Relaxed structures: PtPdNi2Si4

In PtPdNi2Si4, every Pt atom was replaced by Ti, Ru or Ir. Each began in the structure of PtPdNi2Si4, and the atoms and the lattice relaxed within its symmetry.

RuPdNi2Si4 (Pm), relaxed in PBEsol (VASP):
{"group": "Pm", "cell": {"a": 5.517, "b": 3.063, "c": 6.062, "beta": 90.13}, "sites": [["Ni", "1b", 0.4959, 0.5, 0.2997], ["Ni", "1b", 0.9938, 0.5, 0.1992], ["Pd", "1a", 0.5041, 0, 0.6848], ["Ru", "1a", 0.0034, 0, 0.8135], ["Si", "1a", 0.1789, 0, 0.4247], ["Si", "1a", 0.6876, 0, 0.0772], ["Si", "1b", 0.3104, 0.5, 0.9521], ["Si", "1b", 0.826, 0.5, 0.5486]]}

IrPdNi2Si4 (Pm), relaxed in PBEsol (VASP):
{"group": "Pm", "cell": {"a": 5.394, "b": 3.299, "c": 5.884, "beta": 90.24}, "sites": [["Ir", "1a", 0.004, 0, 0.8159], ["Ni", "1b", 0.4948, 0.5, 0.3005], ["Ni", "1b", 0.9929, 0.5, 0.198], ["Pd", "1a", 0.5048, 0, 0.6821], ["Si", "1a", 0.1765, 0, 0.4117], ["Si", "1a", 0.6848, 0, 0.0918], ["Si", "1b", 0.3132, 0.5, 0.9413], ["Si", "1b", 0.829, 0.5, 0.5587]]}
